Relaxed structures: ScRhCu2

One point defect at a time was put into ScRhCu2: Sc vacancy; Rh-on-Cu antisite; Rh vacancy. The perfect cell has 32 atoms. Its lattice was held, and the atoms relaxed.

A neutral Sc vacancy in ScRhCu2 (P4/mmm), 32-atom cell, relaxed in r2SCAN:
{"group": "I4/mmm", "cell": {"a": 10.513, "c": 8.077}, "sites": [["Cu", "16k", 0.1256, 0.3744, 0.25], ["Cu", "16m", 0.1214, 0.1214, 0.2423], ["Rh", "8i", 0, 0.243, 0], ["Rh", "8j", 0, 0.2486, 0.5], ["Sc", "2b", 0, 0, 0.5], ["Sc", "4c", 0, 0.5, 0], ["Sc", "8h", 0.2484, 0.2484, 0.5]]}

A neutral Sc vacancy in ScRhCu2 (P4/mmm), 32-atom cell, relaxed in PBEsol:
{"group": "I4/mmm", "cell": {"a": 10.467, "c": 7.993}, "sites": [["Cu", "16k", 0.1256, 0.3744, 0.25], ["Cu", "16m", 0.1215, 0.1215, 0.2428], ["Rh", "8i", 0, 0.2429, 0], ["Rh", "8j", 0, 0.2487, 0.5], ["Sc", "2b", 0, 0, 0.5], ["Sc", "4c", 0, 0.5, 0], ["Sc", "8h", 0.2486, 0.2486, 0.5]]}

A neutral Rh-on-Cu antisite in ScRhCu2 (P4/mmm), 32-atom cell, relaxed in r2SCAN:
{"group": "Fmmm", "cell": {"a": 8.077, "b": 14.867, "c": 14.867}, "sites": [["Cu", "4b", 0, 0, 0.5], ["Cu", "8c", 0, 0.25, 0.25], ["Cu", "8h", 0, 0.2481, 0.5], ["Cu", "8i", 0, 0, 0.2481], ["Cu", "16m", 0, 0.1253, 0.3751], ["Cu", "16m", 0, 0.126, 0.1274], ["Rh", "4a", 0, 0, 0], ["Rh", "16j", 0.25, 0.25, 0.124], ["Rh", "16n", 0.2443, 0, 0.3712], ["Sc", "16k", 0.25, 0.1259, 0.25], ["Sc", "16o", 0.2436, 0.1216, 0]]}

A neutral Rh-on-Cu antisite in ScRhCu2 (P4/mmm), 32-atom cell, relaxed in PBEsol:
{"group": "Fmmm", "cell": {"a": 7.993, "b": 14.802, "c": 14.802}, "sites": [["Cu", "4b", 0, 0, 0.5], ["Cu", "8c", 0, 0.25, 0.25], ["Cu", "8h", 0, 0.2483, 0.5], ["Cu", "8i", 0, 0, 0.2483], ["Cu", "16m", 0, 0.1252, 0.375], ["Cu", "16m", 0, 0.1259, 0.1272], ["Rh", "4a", 0, 0, 0], ["Rh", "16j", 0.25, 0.25, 0.1242], ["Rh", "16n", 0.2447, 0, 0.3714], ["Sc", "16k", 0.25, 0.1258, 0.25], ["Sc", "16o", 0.244, 0.1218, 0]]}

A neutral Rh vacancy in ScRhCu2 (P4/mmm), 32-atom cell, relaxed in r2SCAN:
{"group": "I4/mmm", "cell": {"a": 10.513, "c": 8.077}, "sites": [["Cu", "16k", 0.1246, 0.3754, 0.25], ["Cu", "16m", 0.1266, 0.1266, 0.2554], ["Rh", "2b", 0, 0, 0.5], ["Rh", "4c", 0, 0.5, 0], ["Rh", "8h", 0.2457, 0.2457, 0], ["Sc", "8i", 0, 0.2453, 0], ["Sc", "8j", 0, 0.252, 0.5]]}

A neutral Rh vacancy in ScRhCu2 (P4/mmm), 32-atom cell, relaxed in PBEsol:
{"group": "I4/mmm", "cell": {"a": 10.467, "c": 7.993}, "sites": [["Cu", "16k", 0.1246, 0.3754, 0.25], ["Cu", "16m", 0.1265, 0.1265, 0.2555], ["Rh", "2b", 0, 0, 0.5], ["Rh", "4c", 0, 0.5, 0], ["Rh", "8h", 0.2459, 0.2459, 0], ["Sc", "8i", 0, 0.2445, 0], ["Sc", "8j", 0, 0.252, 0.5]]}
